Computed properties of PrSeCl (P4/nmm)

PrSeCl was modelled from PrTeCl (P4/nmm) by replacing Te by Se.

Method
Structure relaxed by PBEsol in the program VASP. Also run on that structure: the hybrid HSE06 (VASP). Relaxed separately: the machine-learned potential SevenNet-0 and r2SCAN (VASP).

Computing times, on virtual CPUs of a shared AMD EPYC server
Method | k-points | One run
PBEsol (VASP) | 6×6×3 | 3.5 min on 1 CPU
r2SCAN (VASP) | 6×6×3 | 2.5 min on 6 CPUs
TASK (VASP) | 6×6×3 | 29 min on 1 CPU
HSE06 (VASP) | 4×4×2 | 5.3 min on 16 CPUs
LC-ωPBE (VASP) | 4×4×2 | 5.7 min on 16 CPUs
SevenNet-0 | n/a | under 1 s on 1 CPU
One run is the wall time to compute the 6-atom cell from scratch, at fixed geometry with those k-points, plus any analysis of its bands, orbitals and charges, which differs between methods.

PBEsol: Without U the 4f levels lie too near the Fermi level. HSE06: An open 4f shell can settle in one of several states. r2SCAN: Without U the 4f levels lie too near the Fermi level. Bulk PrSeCl was computed with parallel spins. At its relaxed geometry under PBEsol, one antiparallel start ends within 15 meV per magnetic atom, so the true order is left open.

Structure
The crystal is tetragonal (P4/nmm). Its primitive cell in extended XYZ format, in Å:
6
Lattice="4.2566 0 0 0 4.2566 0 0 0 7.6824" pbc="T T T"
Cl 0 0 0
Cl 2.128 2.128 0
Se 2.128 0 4.927
Se 0 2.128 2.756
Pr 2.128 0 1.981
Pr 0 2.128 5.701

Properties
Band gap (eV): PBEsol gives 0.00, HSE06 gives 1.43, r2SCAN gives 0.33
Formation energy (eV/atom): PBEsol gives −2.042, SevenNet-0 gives −2.086, r2SCAN gives −2.501
Spin moment per atom (μB): PBEsol gives 0.67, HSE06 gives 0.67, r2SCAN gives 0.67
Volume per atom (Å³): PBEsol gives 23.20, SevenNet-0 gives 25.00, r2SCAN gives 24.44
Bulk modulus (GPa): PBEsol gives 71, SevenNet-0 gives 62, r2SCAN gives 66
Harmonic-mean hole mass (m_e): r2SCAN gives 0.57

It has no band gap in PBEsol. LC-ωPBE typically makes a semiconductor's gap 4.5 eV too wide. The hybrid LC-ωPBE in the program VASP disagrees on the band gap, giving 6.07 eV.

Stability
At 0 K, PBEsol finds no imaginary vibration at the zone centre.